Crystal record: Ca8Te3SeCl8 (C2/m)

This crystal was built from Sr2TeH2 (I4/mmm) by replacing 25% of the Te by Se in an ordered pattern, then replacing Sr by Ca, then replacing H by Cl.

The geometry is from r2SCAN (VASP, 520 eV cutoff) under symmetry constraints. Single-point runs followed with the hybrid HSE06 (VASP). Values from PBEsol (GPAW) follow a separate relaxation.

Computing times, on virtual CPUs of a shared Intel Xeon server
Method | k-points | One run
r2SCAN (VASP) | 3×3×3 | not given
r2SCAN (GPAW) | 3×3×3 | 46 min on 8 CPUs
PBEsol (GPAW) | 3×3×3 | 9.4 min on 4 CPUs
mBJ (VASP) | 3×3×3 | not given
mBEEF (VASP) | 3×3×3 | not given
HSE06 (VASP) | 2×2×2 | not given
HSE12s (VASP) | 2×2×2 | not given
One run is the wall time to compute the 20-atom cell from scratch, at fixed geometry with those k-points, plus any analysis of its bands, orbitals and charges, which differs between methods.

A machine-learned potential finds that this structure, once disturbed, distorts and gains at least 115 meV per atom. Spin-orbit coupling is left out of the properties listed below, though the crystal holds Te.

{"space_group": "C2/m (No. 12)", "abc_angstrom": [13.14, 12.408, 7.188], "angles": [90, 104.78, 90], "sites": [["Cl", "4h", 0, 0.1266, 0.5], ["Cl", "8j", 0.2488, 0.1222, 0.5048], ["Cl", "4h", 0, 0.3724, 0.5], ["Ca", "8j", 0.0974, 0.2498, 0.2671], ["Ca", "4i", 0.3464, 0, 0.2699], ["Ca", "4i", 0.1463, 0, 0.7504], ["Se", "2a", 0, 0, 0], ["Te", "4e", 0.25, 0.25, 0], ["Te", "2b", 0, 0.5, 0]]}

Property | r2SCAN | HSE06 | PBEsol
Band gap (eV) | 2.21 | 2.48 | 1.73
Formation energy (eV/atom) | −2.198 | n/a | −1.959
Volume per atom (Å³) | 28.33 | n/a | 27.00
Harmonic-mean electron mass (m_e) | 0.718 | n/a | 0.691
Harmonic-mean hole mass (m_e) | 0.75 | n/a | 0.71

In r2SCAN the gap is indirect; the valence edge is mainly Te p; the conduction edge is mainly Ca d.

At 0 K, the machine-learned potential SevenNet-0 finds it unstable against strain.